Crystal record: GeScBiTe4 (Cmme)

This crystal was built from GeSb2Se4 (I-4m2; itself made from GeSb2Te4 by substitution) by replacing Se by Te, then replacing Sb by Sc, then replacing 50% of the Sc by Bi in an ordered pattern, then rearranging the Ge and Bi atoms into a pattern of space group Cmme.

Method
r2SCAN: meta-GGA DFT (our DFT code), gave the structure
PBEsol: plane-wave DFT (our DFT code), relaxed for itself
PET-OMat-S: machine-learned potential, relaxed for itself

Computing times, on virtual CPUs of a shared Intel Xeon (Granite Rapids) server
Method | k-points | One run
r2SCAN (our DFT code) | 4×4×3 | 2.2 min on 2 CPUs
r2SCAN (VASP) | 4×4×3 | not given
PBEsol (our DFT code) | 4×4×3 | 2.1 min on 2 CPUs
r2SCAN (our DFT code, second run) | 4×4×3 | 84 s on 1 CPU
HSE06 (VASP) | 2×2×2 | not given
PET-OMat-S | n/a | under 1 s on 1 CPU
One run is the wall time to compute the 14-atom cell from scratch, at fixed geometry with those k-points, plus any analysis of its bands, orbitals and charges, which differs between methods.

A machine-learned potential finds that this structure, once disturbed, distorts and gains at least 24 meV per atom.

Structure
The crystal is orthorhombic (Cmme). Its primitive cell in extended XYZ format, in Å:
14
Lattice="-3.0215 3.0215 6.0753 3.0215 -3.0215 6.0753 6.0516 6.0516 0" pbc="T T T"
Ge 0 0 0
Ge 0 0 6.075
Bi 3.026 3.026 6.075
Bi 3.026 3.026 0
Te 2.935 -0.087 5.966
Te 3.117 6.139 5.966
Te 0 0 3.038
Te 3.026 3.026 9.113
Te -0.087 2.935 6.185
Te 6.139 3.117 6.185
Te 0 0 9.113
Te 3.026 3.026 3.038
Sc 2.932 -0.089 3.038
Sc 3.119 6.141 3.038

Stability
At 0 K, PBEsol finds it unstable, with imaginary vibration at the zone centre (down to 114i cm⁻¹). In r2SCAN another ordering, of space group Cccm, lies 9 meV/atom lower.

Properties
Property | Method and value
Formation energy (eV/atom) | r2SCAN gives −0.482, PBEsol gives −0.412, PET-OMat-S gives −0.422
Volume per atom (Å³) | r2SCAN gives 31.74, PBEsol gives 30.57, PET-OMat-S gives 32.06
Bulk modulus (GPa) | PBEsol gives 47, PET-OMat-S gives 44
Shear modulus (GPa) | PBEsol gives 25, PET-OMat-S gives 23

It has no band gap in r2SCAN.